Relaxed structures: VMnB4

Biaxial strain was applied to VMnB4 in the (100) plane. Positive strain is tensile. Indices refer to the conventional cell of the ordered crystal (Pmmm). On the hexagonal axes of the simpler crystal in which V and Mn aren't told apart, (100) is of the type {11-20}. The atoms and the rest of the lattice relaxed, so that the only stress is the imposed one.

VMnB4 (Pmmm), -2.4% biaxial strain in the (100) plane, spin-polarized, relaxed in PBE (GPAW):
{"group": "Pmmm", "cell": {"a": 2.932, "b": 3.028, "c": 5.035}, "sites": [["B", "2s", 0.5, 0, 0.33], ["B", "2t", 0.5, 0.5, 0.1659], ["Mn", "1a", 0, 0, 0], ["V", "1g", 0, 0.5, 0.5]]}

VMnB4 (Pmmm), -1.2% biaxial strain in the (100) plane, spin-polarized, relaxed in PBE (GPAW):
{"group": "Pmmm", "cell": {"a": 2.969, "b": 3.013, "c": 5.097}, "sites": [["B", "2s", 0.5, 0, 0.3307], ["B", "2t", 0.5, 0.5, 0.1655], ["Mn", "1a", 0, 0, 0], ["V", "1g", 0, 0.5, 0.5]]}

VMnB4 (Pmmm), +1.2% biaxial strain in the (100) plane, spin-polarized, relaxed in PBE (GPAW):
{"group": "Pmmm", "cell": {"a": 2.986, "b": 3.041, "c": 5.221}, "sites": [["B", "2r", 0, 0.5, 0.332], ["B", "2t", 0.5, 0.5, 0.1645], ["Mn", "1a", 0, 0, 0], ["V", "1d", 0.5, 0, 0.5]]}

VMnB4 (Pmmm), +2.4% biaxial strain in the (100) plane, spin-polarized, relaxed in PBE (GPAW):
{"group": "Pmmm", "cell": {"a": 2.973, "b": 3.077, "c": 5.283}, "sites": [["B", "2r", 0, 0.5, 0.3327], ["B", "2t", 0.5, 0.5, 0.164], ["Mn", "1a", 0, 0, 0], ["V", "1d", 0.5, 0, 0.5]]}

VMnB4 (Pmmm), +2.4% biaxial strain in the (100) plane, other dimensions held, spin-polarized, relaxed in PBE (GPAW):
{"group": "Pmmm", "cell": {"a": 2.999, "b": 3.077, "c": 5.283}, "sites": [["B", "2r", 0, 0.5, 0.3323], ["B", "2t", 0.5, 0.5, 0.1643], ["Mn", "1a", 0, 0, 0], ["V", "1d", 0.5, 0, 0.5]]}
